Relaxed structures: TaNbMo2S8

In TaNbMo2S8, one Nb atom in 4 was replaced by Fe or Bi. All runs used one cell of 48 atoms, in which the atoms and the lattice relaxed.

TaNbMo2S8 (Pmm2), relaxed in r2SCAN+D3(BJ) (our DFT code):
{"group": "Pmm2", "cell": {"a": 3.252, "b": 12.063, "c": 5.643}, "sites": [["Mo", "1a", 0, 0, 0.0005], ["Mo", "1c", 0.5, 0, 0.5004], ["Nb", "1d", 0.5, 0.5, 0.5073], ["S", "2g", 0, 0.1263, 0.3336], ["S", "2g", 0, 0.3676, 0.6663], ["S", "2h", 0.5, 0.1262, 0.8337], ["S", "2h", 0.5, 0.3715, 0.1668], ["Ta", "1b", 0, 0.5, 0.991]]}

TaNbMo2S8 (Pmm2), relaxed in BEEF-vdW (VASP):
{"group": "Pmm2", "cell": {"a": 3.271, "b": 13.041, "c": 5.676}, "sites": [["Mo", "1a", 0, 0, 0.0004], ["Mo", "1c", 0.5, 0, 0.5004], ["Nb", "1d", 0.5, 0.5, 0.5045], ["S", "2g", 0, 0.118, 0.3336], ["S", "2g", 0, 0.377, 0.6666], ["S", "2h", 0.5, 0.1179, 0.8337], ["S", "2h", 0.5, 0.3794, 0.1663], ["Ta", "1b", 0, 0.5, 0.9943]]}

TaNbMo2S8 (Pmm2), relaxed in HSE06+D3(BJ) (our DFT code):
{"group": "Pmm2", "cell": {"a": 3.2, "b": 11.546, "c": 5.552}, "sites": [["Mo", "1a", 0, 0, 0.0004], ["Mo", "1c", 0.5, 0, 0.5002], ["Nb", "1d", 0.5, 0.5, 0.5081], ["S", "2g", 0, 0.1313, 0.3335], ["S", "2g", 0, 0.3614, 0.6652], ["S", "2h", 0.5, 0.1312, 0.8336], ["S", "2h", 0.5, 0.366, 0.1684], ["Ta", "1b", 0, 0.5, 0.9898]]}

Fe substituting for Nb in TaNbMo2S8 (Pmm2), 1 in 4, relaxed in r2SCAN+D3(BJ) (our DFT code):
{"group": "Amm2", "cell": {"a": 12.138, "b": 12.933, "c": 11.197}, "sites": [["Fe", "2b", 0.5, 0, 0.8738], ["Mo", "2a", 0, 0, 0.3749], ["Mo", "2a", 0, 0, 0.8752], ["Mo", "4d", 0, 0.1248, 0.625], ["Mo", "4d", 0, 0.1252, 0.1252], ["Mo", "4d", 0, 0.25, 0.8753], ["Nb", "2b", 0.5, 0, 0.3692], ["Nb", "4e", 0.5, 0.2486, 0.8736], ["S", "4c", 0.126, 0, 0.7084], ["S", "4c", 0.1262, 0, 0.2081], ["S", "4c", 0.3722, 0, 0.5418], ["S", "4c", 0.3767, 0, 0.0315], ["S", "8f", 0.126, 0.1251, 0.9587], ["S", "8f", 0.1261, 0.1249, 0.4583], ["S", "8f", 0.1261, 0.2496, 0.7086], ["S", "8f", 0.3694, 0.1262, 0.2902], ["S", "8f", 0.371, 0.2493, 0.5423], ["S", "8f", 0.3737, 0.1172, 0.7969], ["Ta", "4e", 0.5, 0.1236, 0.6323], ["Ta", "4e", 0.5, 0.1252, 0.1224]]}

Fe substituting for Nb in TaNbMo2S8 (Pmm2), 1 in 4, relaxed in rVV10 (our DFT code):
{"group": "Amm2", "cell": {"a": 12.171, "b": 13.117, "c": 11.361}, "sites": [["Fe", "2b", 0.5, 0, 0.8746], ["Mo", "2a", 0, 0, 0.3747], ["Mo", "2a", 0, 0, 0.8752], ["Mo", "4d", 0, 0.1248, 0.6249], ["Mo", "4d", 0, 0.1252, 0.1251], ["Mo", "4d", 0, 0.25, 0.8752], ["Nb", "2b", 0.5, 0, 0.3714], ["Nb", "4e", 0.5, 0.2493, 0.875], ["S", "4c", 0.1275, 0, 0.7084], ["S", "4c", 0.1277, 0, 0.2079], ["S", "4c", 0.3695, 0, 0.5427], ["S", "4c", 0.3747, 0, 0.0319], ["S", "8f", 0.1275, 0.1251, 0.9586], ["S", "8f", 0.1275, 0.1249, 0.4582], ["S", "8f", 0.1276, 0.2496, 0.7086], ["S", "8f", 0.3684, 0.1256, 0.2899], ["S", "8f", 0.3691, 0.2494, 0.5426], ["S", "8f", 0.3732, 0.1179, 0.7966], ["Ta", "4e", 0.5, 0.1229, 0.6301], ["Ta", "4e", 0.5, 0.1252, 0.1217]]}

Fe substituting for Nb in TaNbMo2S8 (Pmm2), 1 in 4, relaxed in BEEF-vdW (VASP):
{"group": "Amm2", "cell": {"a": 13.091, "b": 13.012, "c": 11.268}, "sites": [["Fe", "2b", 0.5, 0, 0.8739], ["Mo", "2a", 0, 0, 0.375], ["Mo", "2a", 0, 0, 0.8751], ["Mo", "4d", 0, 0.1249, 0.6251], ["Mo", "4d", 0, 0.1251, 0.1251], ["Mo", "4d", 0, 0.25, 0.8752], ["Nb", "2b", 0.5, 0, 0.3703], ["Nb", "4e", 0.5, 0.2489, 0.8744], ["S", "4c", 0.118, 0, 0.7084], ["S", "4c", 0.118, 0, 0.2083], ["S", "4c", 0.3799, 0, 0.5421], ["S", "4c", 0.384, 0, 0.0315], ["S", "8f", 0.118, 0.125, 0.9585], ["S", "8f", 0.118, 0.125, 0.4584], ["S", "8f", 0.118, 0.2499, 0.7085], ["S", "8f", 0.3782, 0.126, 0.29], ["S", "8f", 0.3792, 0.2491, 0.5426], ["S", "8f", 0.3818, 0.1178, 0.7968], ["Ta", "4e", 0.5, 0.123, 0.6317], ["Ta", "4e", 0.5, 0.125, 0.1216]]}

Fe substituting for Nb in TaNbMo2S8 (Pmm2), 1 in 4, relaxed in HSE06+D3(BJ) (our DFT code):
{"group": "Amm2", "cell": {"a": 11.659, "b": 12.725, "c": 11.015}, "sites": [["Fe", "2b", 0.5, 0, 0.8734], ["Mo", "2a", 0, 0, 0.3747], ["Mo", "2a", 0, 0, 0.8753], ["Mo", "4d", 0, 0.1248, 0.6249], ["Mo", "4d", 0, 0.1253, 0.1253], ["Mo", "4d", 0, 0.25, 0.8753], ["Nb", "2b", 0.5, 0, 0.3686], ["Nb", "4e", 0.5, 0.2484, 0.8731], ["S", "4c", 0.1304, 0, 0.7082], ["S", "4c", 0.1309, 0, 0.208], ["S", "4c", 0.3676, 0, 0.541], ["S", "4c", 0.3711, 0, 0.031], ["S", "8f", 0.1305, 0.1252, 0.9589], ["S", "8f", 0.1307, 0.1249, 0.4581], ["S", "8f", 0.1308, 0.2495, 0.7087], ["S", "8f", 0.3643, 0.1265, 0.291], ["S", "8f", 0.3657, 0.2497, 0.5416], ["S", "8f", 0.3677, 0.1171, 0.7972], ["Ta", "4e", 0.5, 0.124, 0.6339], ["Ta", "4e", 0.5, 0.1247, 0.1221]]}

Bi substituting for Nb in TaNbMo2S8 (Pmm2), 1 in 4, relaxed in r2SCAN+D3(BJ) (our DFT code):
{"group": "Amm2", "cell": {"a": 12.128, "b": 13.161, "c": 11.363}, "sites": [["Bi", "2b", 0.5, 0, 0.8728], ["Mo", "2a", 0, 0, 0.3763], ["Mo", "2a", 0, 0, 0.8756], ["Mo", "4d", 0, 0.1248, 0.1257], ["Mo", "4d", 0, 0.1251, 0.6259], ["Mo", "4d", 0, 0.2499, 0.3758], ["Nb", "2b", 0.5, 0, 0.3763], ["Nb", "4e", 0.5, 0.2449, 0.3694], ["S", "4c", 0.1248, 0, 0.2096], ["S", "4c", 0.125, 0, 0.7089], ["S", "4c", 0.3679, 0, 0.0608], ["S", "4c", 0.3727, 0, 0.5473], ["S", "8f", 0.1248, 0.2496, 0.209], ["S", "8f", 0.125, 0.1249, 0.9589], ["S", "8f", 0.1251, 0.1251, 0.4593], ["S", "8f", 0.3645, 0.139, 0.7784], ["S", "8f", 0.3686, 0.1218, 0.295], ["S", "8f", 0.3713, 0.2439, 0.0363], ["Ta", "4e", 0.5, 0.1271, 0.132], ["Ta", "4e", 0.5, 0.1311, 0.6203]]}

Bi substituting for Nb in TaNbMo2S8 (Pmm2), 1 in 4, relaxed in rVV10 (our DFT code):
{"group": "Amm2", "cell": {"a": 12.148, "b": 13.355, "c": 11.541}, "sites": [["Bi", "2b", 0.5, 0, 0.873], ["Mo", "2a", 0, 0, 0.3762], ["Mo", "2a", 0, 0, 0.8754], ["Mo", "4d", 0, 0.1247, 0.1255], ["Mo", "4d", 0, 0.1252, 0.6258], ["Mo", "4d", 0, 0.2499, 0.3757], ["Nb", "2b", 0.5, 0, 0.3762], ["Nb", "4e", 0.5, 0.2452, 0.3695], ["S", "4c", 0.1262, 0, 0.2095], ["S", "4c", 0.1265, 0, 0.7088], ["S", "4c", 0.3653, 0, 0.0619], ["S", "4c", 0.3715, 0, 0.547], ["S", "8f", 0.1263, 0.2495, 0.2088], ["S", "8f", 0.1265, 0.1249, 0.9587], ["S", "8f", 0.1266, 0.1251, 0.4593], ["S", "8f", 0.3626, 0.1399, 0.7775], ["S", "8f", 0.3671, 0.1219, 0.2959], ["S", "8f", 0.3702, 0.2433, 0.0363], ["Ta", "4e", 0.5, 0.1259, 0.1325], ["Ta", "4e", 0.5, 0.1314, 0.6207]]}

Bi substituting for Nb in TaNbMo2S8 (Pmm2), 1 in 4, relaxed in BEEF-vdW (VASP):
{"group": "Amm2", "cell": {"a": 13.075, "b": 13.256, "c": 11.446}, "sites": [["Bi", "2b", 0.5, 0, 0.8729], ["Mo", "2a", 0, 0, 0.3757], ["Mo", "2a", 0, 0, 0.8754], ["Mo", "4d", 0, 0.1249, 0.1255], ["Mo", "4d", 0, 0.125, 0.6255], ["Mo", "4d", 0, 0.2499, 0.3755], ["Nb", "2b", 0.5, 0, 0.3763], ["Nb", "4e", 0.5, 0.2452, 0.3695], ["S", "4c", 0.1168, 0, 0.209], ["S", "4c", 0.1169, 0, 0.7087], ["S", "4c", 0.3755, 0, 0.062], ["S", "4c", 0.3814, 0, 0.5472], ["S", "8f", 0.1168, 0.2498, 0.2087], ["S", "8f", 0.1169, 0.125, 0.9587], ["S", "8f", 0.117, 0.125, 0.4589], ["S", "8f", 0.3726, 0.1402, 0.7778], ["S", "8f", 0.3773, 0.1218, 0.296], ["S", "8f", 0.38, 0.2435, 0.0364], ["Ta", "4e", 0.5, 0.1262, 0.1324], ["Ta", "4e", 0.5, 0.1315, 0.6214]]}

Bi substituting for Nb in TaNbMo2S8 (Pmm2), 1 in 4, relaxed in HSE06+D3(BJ) (our DFT code):
{"group": "Amm2", "cell": {"a": 11.652, "b": 12.953, "c": 11.162}, "sites": [["Bi", "2b", 0.5, 0, 0.8718], ["Mo", "2a", 0, 0, 0.3766], ["Mo", "2a", 0, 0, 0.8757], ["Mo", "4d", 0, 0.1247, 0.1259], ["Mo", "4d", 0, 0.1252, 0.6261], ["Mo", "4d", 0, 0.2499, 0.3761], ["Nb", "2b", 0.5, 0, 0.3762], ["Nb", "4e", 0.5, 0.2444, 0.3689], ["S", "4c", 0.1293, 0, 0.2098], ["S", "4c", 0.1295, 0, 0.709], ["S", "4c", 0.3633, 0, 0.0591], ["S", "4c", 0.3675, 0, 0.5474], ["S", "8f", 0.1293, 0.2495, 0.2091], ["S", "8f", 0.1295, 0.1248, 0.959], ["S", "8f", 0.1296, 0.1251, 0.4595], ["S", "8f", 0.359, 0.1389, 0.7799], ["S", "8f", 0.3633, 0.1216, 0.2946], ["S", "8f", 0.3655, 0.2446, 0.0357], ["Ta", "4e", 0.5, 0.1282, 0.1311], ["Ta", "4e", 0.5, 0.1311, 0.6208]]}
